Crystal record: AgCu2Al2 (P3m1)

This crystal was built from PtCu2Al2 (P3m1; itself made from Cu2Al3 by substitution) by replacing Pt by Ag.

How was it computed?
r2SCAN: meta-GGA DFT (our DFT code), gave the structure
HSE06: hybrid DFT (our DFT code), relaxed for itself
PBEsol: plane-wave DFT (our DFT code), relaxed for itself
PET-MAD-S 1.6: machine-learned potential, relaxed for itself

Computing times, on virtual CPUs of a shared AMD EPYC server
Method | k-points | One run
r2SCAN (our DFT code) | 11×11×8 | 63 s on 1 CPU
r2SCAN (VASP) | 11×11×8 | not given
PBEsol (our DFT code) | 11×11×8 | 43 s on 1 CPU
MS2 (VASP) | 11×11×8 | not given
TASK (VASP) | 11×11×8 | not given
HSE06 (our DFT code) | 9×9×7 | 74 s on 4 CPUs
PET-MAD-S 1.6 | n/a | 2 s on 1 CPU
One run is the wall time to compute the 5-atom cell from scratch, at fixed geometry with those k-points, plus any analysis of its bands, orbitals and charges, which differs between methods.

HSE06 tends to make a metal's bands too wide and its moments too large, so a GGA is often nearer to measurement. The density of states is a broadened average over interpolated bands, and can be 20% or more from the value at the Fermi level itself.

Where are the atoms?
The crystal is trigonal, P3m1 (No. 156), with a = 4.098 Å, c = 5.164 Å. Its sites are Al 1c (2/3, 1/3, 0.986), 1a (0, 0, 0.367); Cu 1a (0, 0, 0.882), 1b (1/3, 2/3, 0.135); Ag 1b (1/3, 2/3, 0.630).

What does the calculation predict?
Property | Method and value
Formation energy (eV/atom) | r2SCAN gives −0.124, HSE06 gives −0.120, PBEsol gives −0.140, PET-MAD-S 1.6 gives −0.102
Volume per atom (Å³) | r2SCAN gives 15.02, HSE06 gives 15.34, PBEsol gives 14.85, PET-MAD-S 1.6 gives 15.00
Bulk modulus (GPa) | PBEsol gives 118, PET-MAD-S 1.6 gives 107
Density of states at E_F (states/eV per atom) | r2SCAN gives 0.23, HSE06 gives 0.21, PBEsol gives 0.25
Shear modulus (GPa) | PBEsol gives 54, PET-MAD-S 1.6 gives 54
Debye temperature from elasticity (K) | PBEsol gives 391, PET-MAD-S 1.6 gives 391
Highest phonon at Γ (cm⁻¹) | PBEsol gives 346, PET-MAD-S 1.6 gives 343

It has no band gap in r2SCAN. It has none in HSE06 either.

What is known of its stability?
At 0 K, PBEsol finds no imaginary vibration at the zone centre.